Trigonal TiNb2WN4 from first principles

TiNb2WN4 was built from TiTa2WN4 (P3m1; itself made from WN by substitution) by replacing Ta by Nb.

Our DFT code relaxed the cell in r2SCAN, with our DFT code's soft PAW datasets, plane waves to 500 eV, Gaussian smearing of 0.1 eV. A copy was also relaxed with the hybrid HSE06 (our DFT code) and PBEsol (our DFT code).

Computing times, on virtual CPUs of a shared AMD EPYC server
Method | k-points | One run
r2SCAN (our DFT code) | 15×15×3 | 45 s on 1 CPU
PBEsol (our DFT code) | 15×15×3 | 30 s on 1 CPU
r2SCAN+SOC (our DFT code) | 15×15×3 | 2.1 min on 1 CPU
SCAN+rVV10 (VASP) | 15×15×3 | not given
HSE06 (our DFT code) | 12×12×3 | 54 s on 4 CPUs
PBEsol+DMFT (w2dynamics) | 20×20×4 | not given
One run is the wall time to compute the 8-atom cell from scratch, at fixed geometry with those k-points, plus any analysis of its bands, orbitals and charges, which differs between methods. DMFT's k-points and times are for primitive cells, which can have fewer atoms, and one run covers its bands and all the iterations of its loop.

HSE06 tends to make a metal's bands too wide and its moments too large, so a GGA is often nearer to measurement. The density of states is a broadened average over interpolated bands, and can be 20% or more from the value at the Fermi level itself.

Formation energy (eV/atom): r2SCAN gives −1.194, HSE06 gives −1.123, PBEsol gives −1.218
Volume per atom (Å³): r2SCAN gives 10.39, HSE06 gives 10.22, PBEsol gives 10.21
Bulk modulus (GPa): PBEsol gives 337
Density of states at E_F (states/eV per atom): r2SCAN gives 0.27, HSE06 gives 0.19, PBEsol gives 0.29
Shear modulus (GPa): PBEsol gives 221
Debye temperature from elasticity (K): PBEsol gives 729

It has no band gap in r2SCAN, and the states at the Fermi level are mainly Ti d and Nb d. It has none in HSE06 either. Dynamical mean-field theory (PBEsol+DMFT in w2dynamics; U = 3.1 eV and J = 0.48 eV on Nb d; U = 4.6 eV and J = 0.57 eV on Ti d; a static U of 6 eV on N p) describes the paramagnet at 600 K. Such results depend on U and J, and some true Mott insulators stay metals. The paramagnet is a Fermi liquid. It has a mass enhancement of 1.1 and no large unscreened d moment.

At 0 K, r2SCAN finds no imaginary vibration in a supercell of 400 atoms.

data_TiNb2WN4
_symmetry_space_group_name_H-M 'P3m1'
_symmetry_Int_Tables_number 156
_cell_length_a 2.909
_cell_length_b 2.909
_cell_length_c 11.343
_cell_angle_alpha 90
_cell_angle_beta 90
_cell_angle_gamma 120
loop_
_atom_site_label
_atom_site_fract_x
_atom_site_fract_y
_atom_site_fract_z
N1 0 0 0.9923
N2 0 0 0.2491
N3 0 0 0.5042
N4 0 0 0.7539
Ti1 0.3333 0.6667 0.6249
Nb1 0.3333 0.6667 0.1247
Nb2 0.3333 0.6667 0.3798
W1 0.3333 0.6667 0.8711